Relaxed structures: VCrAs2

In VCrAs2, every Cr atom was replaced by Ti, Fe or W. Each began in the structure of VCrAs2, and the atoms and the lattice relaxed within its symmetry.

VCrAs2 (Pmc21), relaxed in r2SCAN:
{"group": "Pmc2_1", "cell": {"a": 3.306, "b": 6.152, "c": 5.71}, "sites": [["As", "2a", 0, 0.3309, 0.6887], ["As", "2b", 0.5, 0.1828, 0.3015], ["Cr", "2b", 0.5, 0.4332, 0.9837], ["V", "2a", 0, 0.0645, 0.9985]]}

VCrAs2 (Pmc21), relaxed in HSE06:
{"group": "Pmc2_1", "cell": {"a": 3.252, "b": 6.082, "c": 5.721}, "sites": [["As", "2a", 0, 0.3324, 0.6851], ["As", "2b", 0.5, 0.182, 0.3064], ["Cr", "2b", 0.5, 0.4288, 0.983], ["V", "2a", 0, 0.0709, 0.9978]]}

VTiAs2 (Pmc21), relaxed in PBEsol:
{"group": "Pmc2_1", "cell": {"a": 3.338, "b": 6.325, "c": 5.974}, "sites": [["As", "2a", 0, 0.3126, 0.6937], ["As", "2b", 0.5, 0.167, 0.2904], ["Ti", "2b", 0.5, 0.4406, 0.9902], ["V", "2a", 0, 0.0565, 0.998]]}

VTiAs2 (Pmc21), relaxed in HSE06:
{"group": "Pmc2_1", "cell": {"a": 3.346, "b": 6.34, "c": 5.971}, "sites": [["As", "2a", 0, 0.313, 0.6914], ["As", "2b", 0.5, 0.1638, 0.2928], ["Ti", "2b", 0.5, 0.4359, 0.992], ["V", "2a", 0, 0.0605, 0.9962]]}

VFeAs2 (Pmc21), spin-polarized, relaxed in r2SCAN:
{"group": "Pmc2_1", "cell": {"a": 3.368, "b": 6.118, "c": 5.759}, "sites": [["As", "2a", 0, 0.3363, 0.6976], ["As", "2b", 0.5, 0.1788, 0.2895], ["Fe", "2b", 0.5, 0.4458, 0.9898], ["V", "2a", 0, 0.057, 0.9954]]}

VFeAs2 (Pmc21), spin-polarized, relaxed in PBEsol:
{"group": "Pmc2_1", "cell": {"a": 3.281, "b": 6.104, "c": 5.542}, "sites": [["As", "2a", 0, 0.3361, 0.6885], ["As", "2b", 0.5, 0.189, 0.3014], ["Fe", "2b", 0.5, 0.4373, 0.9857], ["V", "2a", 0, 0.0515, 0.9966]]}

VFeAs2 (Pmc21), spin-polarized, relaxed in HSE06:
{"group": "Pmc2_1", "cell": {"a": 3.377, "b": 6.138, "c": 5.862}, "sites": [["As", "2a", 0, 0.3336, 0.7037], ["As", "2b", 0.5, 0.175, 0.282], ["Fe", "2b", 0.5, 0.4536, 0.9899], ["V", "2a", 0, 0.0468, 0.9967]]}

VWAs2 (Pmc21), relaxed in PBEsol:
{"group": "Pmc2_1", "cell": {"a": 3.335, "b": 6.282, "c": 5.854}, "sites": [["As", "2a", 0, 0.3095, 0.6799], ["As", "2b", 0.5, 0.1695, 0.3038], ["V", "2a", 0, 0.0698, 0.0041], ["W", "2b", 0.5, 0.434, 0.9844]]}

VWAs2 (Pmc21), relaxed in HSE06:
{"group": "Pmc2_1", "cell": {"a": 3.361, "b": 6.199, "c": 5.936}, "sites": [["As", "2a", 0, 0.3134, 0.6801], ["As", "2b", 0.5, 0.1667, 0.3031], ["V", "2a", 0, 0.0767, 0.0065], ["W", "2b", 0.5, 0.4283, 0.9826]]}

VTiAs2 (Pmc21), held on the lattice of VCrAs2, relaxed in r2SCAN:
{"group": "Pmc2_1", "cell": {"a": 3.306, "b": 6.152, "c": 5.712}, "sites": [["As", "2a", 0, 0.3143, 0.6869], ["As", "2b", 0.5, 0.1671, 0.2976], ["Ti", "2b", 0.5, 0.4382, 0.9881], ["V", "2a", 0, 0.0587, 0.9997]]}

VTiAs2 (Pmc21), held on the lattice of VCrAs2, relaxed in PBEsol:
{"group": "Pmc2_1", "cell": {"a": 3.246, "b": 6.151, "c": 5.667}, "sites": [["As", "2a", 0, 0.3112, 0.6814], ["As", "2b", 0.5, 0.1697, 0.3031], ["Ti", "2b", 0.5, 0.4347, 0.9874], ["V", "2a", 0, 0.0621, 0.0003]]}

VTiAs2 (Pmc21), held on the lattice of VCrAs2, relaxed in HSE06:
{"group": "Pmc2_1", "cell": {"a": 3.253, "b": 6.082, "c": 5.721}, "sites": [["As", "2a", 0, 0.3117, 0.681], ["As", "2b", 0.5, 0.1671, 0.3038], ["Ti", "2b", 0.5, 0.4316, 0.9883], ["V", "2a", 0, 0.0646, 0.9992]]}
